NbV3Cu8 (C2/m)

NbV3Cu8 was modelled from NbPd2 (Immm) by replacing Pd by Cu, then replacing 75% of the Nb by V in an ordered pattern.

VASP relaxed the cell in r2SCAN, with PBE PAW potentials (V_sv, Cu, Nb_sv), a 500 eV cutoff, Gaussian smearing of 0.1 eV. A copy was also relaxed with PBEsol (GPAW), the machine-learned potential PET-OMat-S and BEEF-vdW (VASP).

Computing times, on virtual CPUs of a shared Intel Xeon server
Method | k-points | One run
r2SCAN (VASP) | 7×6×6 | not given
PBEsol (GPAW) | 7×6×6 | 3.2 min on 8 CPUs
BEEF-vdW (VASP) | 7×6×6 | not given
PET-OMat-S | n/a | under 1 s on 1 CPU
One run is the wall time to compute the 12-atom cell from scratch, at fixed geometry with those k-points, plus any analysis of its bands, orbitals and charges, which differs between methods.

BEEF-vdW is a GGA with nonlocal correlation for dispersion forces, fitted with surface chemistry in mind. The density of states is a broadened average over interpolated bands, and can be 20% or more from the value at the Fermi level itself.

Method | Formation energy (eV/atom) | Volume per atom (Å³) | Bulk modulus (GPa) | Density of states within 0.4 eV of E_F (states/eV per atom)
r2SCAN | 0.130 | 12.43 | n/a | 0.69
PBEsol | 0.114 | 12.33 | n/a | 0.79
PET-OMat-S | 0.116 | 12.70 | 160 | n/a
BEEF-vdW | 0.153 | 13.00 | n/a | 0.86

It has no band gap in r2SCAN, and the states at the Fermi level are mainly V d.

At 0 K, PET-OMat-S finds no imaginary vibration in a supercell of 24 atoms. In r2SCAN it is unstable against its elements.

The crystal is monoclinic (C2/m). Its primitive cell in extended XYZ format, in Å:
12
Lattice="2.4844 3.9219 0 -3.7241 1.9593 3.8308 3.7241 -1.9593 3.8308" pbc="T T T"
V 6.126 1.942 3.831
V 1.324 1.981 3.831
V 3.725 1.962 3.831
Nb -1.241 1.96 3.831
Cu 2.483 0.001 2.589
Cu 1.209 1.973 6.356
Cu 0.001 3.921 2.513
Cu 0.033 -0.012 2.525
Cu 0.033 -0.012 5.137
Cu 2.483 0.001 5.073
Cu 1.209 1.973 1.306
Cu 0.001 3.921 5.148